Relaxed structures: GeO2

A uniaxial stress strained GeO2 along [110]. Positive strain is tensile. The atoms and the rest of the lattice relaxed, so that the only stress is the imposed one.

GeO2 (P41212), relaxed in LDA (SIESTA):
{"group": "P4_12_12", "cell": {"a": 4.672, "c": 7.101}, "sites": [["Ge", "4a", 0.1558, 0.8442, 0.25], ["O", "8b", 0.2145, 0.2222, 0.7801]]}

GeO2 (P41212), -0.5% uniaxial strain along [110], relaxed in PBEsol (VASP):
{"group": "C222_1", "cell": {"a": 7.008, "b": 7.053, "c": 7.191}, "sites": [["Ge", "4a", 0.1747, 0.5, 0.5], ["Ge", "4b", 0, 0.1757, 0.75], ["O", "8c", 0.0279, 0.3029, 0.5424], ["O", "8c", 0.1977, 0.0289, 0.7922]]}

GeO2 (P41212), -0.5% uniaxial strain along [110], relaxed in LDA (SIESTA):
{"group": "C222_1", "cell": {"a": 6.578, "b": 6.625, "c": 7.106}, "sites": [["Ge", "4a", 0.1551, 0.5, 0.5], ["Ge", "4b", 0, 0.1565, 0.75], ["O", "8c", 0.0031, 0.2818, 0.5301], ["O", "8c", 0.2189, 0.0043, 0.78]]}

GeO2 (P41212), +0.5% uniaxial strain along [110], relaxed in PBEsol (VASP):
{"group": "C222_1", "cell": {"a": 7.033, "b": 7.079, "c": 7.179}, "sites": [["Ge", "4a", 0.1755, 0, 0], ["Ge", "4b", 0, 0.3236, 0.75], ["O", "8c", 0.0289, 0.1961, 0.9574], ["O", "8c", 0.1968, 0.4701, 0.7076]]}

GeO2 (P41212), +0.5% uniaxial strain along [110], relaxed in LDA (SIESTA):
{"group": "C222_1", "cell": {"a": 6.587, "b": 6.644, "c": 7.096}, "sites": [["Ge", "4a", 0.1551, 0, 0], ["Ge", "4b", 0, 0.3432, 0.75], ["O", "8c", 0.0034, 0.2175, 0.9698], ["O", "8c", 0.2184, 0.4952, 0.72]]}

GeO2 (P41212), +1% uniaxial strain along [110], relaxed in PBEsol (VASP):
{"group": "C222_1", "cell": {"a": 7.022, "b": 7.114, "c": 7.172}, "sites": [["Ge", "4a", 0.1753, 0, 0], ["Ge", "4b", 0, 0.3229, 0.75], ["O", "8c", 0.0289, 0.1954, 0.9572], ["O", "8c", 0.1967, 0.4692, 0.7076]]}

GeO2 (P41212), +1% uniaxial strain along [110], relaxed in WC (Quantum ESPRESSO):
{"group": "C222_1", "cell": {"a": 7.055, "b": 7.137, "c": 7.178}, "sites": [["Ge", "4a", 0.179, 0, 0], ["Ge", "4b", 0, 0.3195, 0.75], ["O", "8c", 0.0333, 0.1926, 0.9548], ["O", "8c", 0.1937, 0.465, 0.7051]]}

GeO2 (P41212), +1% uniaxial strain along [110], relaxed in LDA (SIESTA):
{"group": "C222_1", "cell": {"a": 6.572, "b": 6.677, "c": 7.089}, "sites": [["Ge", "4a", 0.1546, 0, 0], ["Ge", "4b", 0, 0.3423, 0.75], ["O", "8c", 0.003, 0.2167, 0.9697], ["O", "8c", 0.2184, 0.4944, 0.72]]}

GeO2 (P41212), +1% uniaxial strain along [110], other dimensions held, relaxed in PBEsol (VASP):
{"group": "C222_1", "cell": {"a": 7.043, "b": 7.114, "c": 7.185}, "sites": [["Ge", "4a", 0.1763, 0, 0], ["Ge", "4b", 0, 0.3223, 0.75], ["O", "8c", 0.0299, 0.195, 0.9568], ["O", "8c", 0.196, 0.4686, 0.707]]}

GeO2 (P41212), +1% uniaxial strain along [110], other dimensions held, relaxed in LDA (SIESTA):
{"group": "C222_1", "cell": {"a": 6.611, "b": 6.677, "c": 7.1}, "sites": [["Ge", "4a", 0.1564, 0, 0], ["Ge", "4b", 0, 0.3418, 0.75], ["O", "8c", 0.0044, 0.2158, 0.9691], ["O", "8c", 0.2168, 0.4939, 0.7193]]}
